Relaxed structures: GeSiO4

In GeSiO4, every Ge atom was replaced by Ti, Zr, Hf or Pb. Each began in the structure of GeSiO4, and the atoms and the lattice relaxed within its symmetry.

ZrSiO4 (Pmn21), relaxed in PBEsol (VASP):
{"group": "Pmn2_1", "cell": {"a": 2.998, "b": 9.199, "c": 4.464}, "sites": [["O", "2a", 0, 0.0187, 0.7014], ["O", "2a", 0, 0.193, 0.3254], ["O", "2a", 0, 0.5385, 0.7056], ["O", "2a", 0, 0.7535, 0.2671], ["Si", "2a", 0, 0.8936, 0.0016], ["Zr", "2a", 0, 0.354, 0.999]]}

HfSiO4 (Pmn21), relaxed in PBEsol (VASP):
{"group": "Pmn2_1", "cell": {"a": 2.977, "b": 9.116, "c": 4.452}, "sites": [["Hf", "2a", 0, 0.3558, 0.9982], ["O", "2a", 0, 0.0191, 0.7], ["O", "2a", 0, 0.1955, 0.3244], ["O", "2a", 0, 0.5372, 0.7063], ["O", "2a", 0, 0.7511, 0.2697], ["Si", "2a", 0, 0.8922, 0.0013]]}

PbSiO4 (Pmn21), relaxed in PBEsol (VASP):
{"group": "Pmn2_1", "cell": {"a": 3.024, "b": 9.589, "c": 4.467}, "sites": [["O", "2a", 0, 0.0222, 0.7049], ["O", "2a", 0, 0.1804, 0.3238], ["O", "2a", 0, 0.5475, 0.7324], ["O", "2a", 0, 0.7572, 0.2506], ["Pb", "2a", 0, 0.3486, 0.9929], ["Si", "2a", 0, 0.8979, 0.9954]]}

HfSiO4 (Pmn21), held on the lattice of GeSiO4, relaxed in PBEsol (VASP):
{"group": "Pmn2_1", "cell": {"a": 2.785, "b": 8.649, "c": 4.301}, "sites": [["Hf", "2a", 0, 0.3579, 0.9962], ["O", "2a", 0, 0.0274, 0.7031], ["O", "2a", 0, 0.1877, 0.3014], ["O", "2a", 0, 0.5546, 0.7646], ["O", "2a", 0, 0.7406, 0.2414], ["Si", "2a", 0, 0.8927, 0.9933]]}
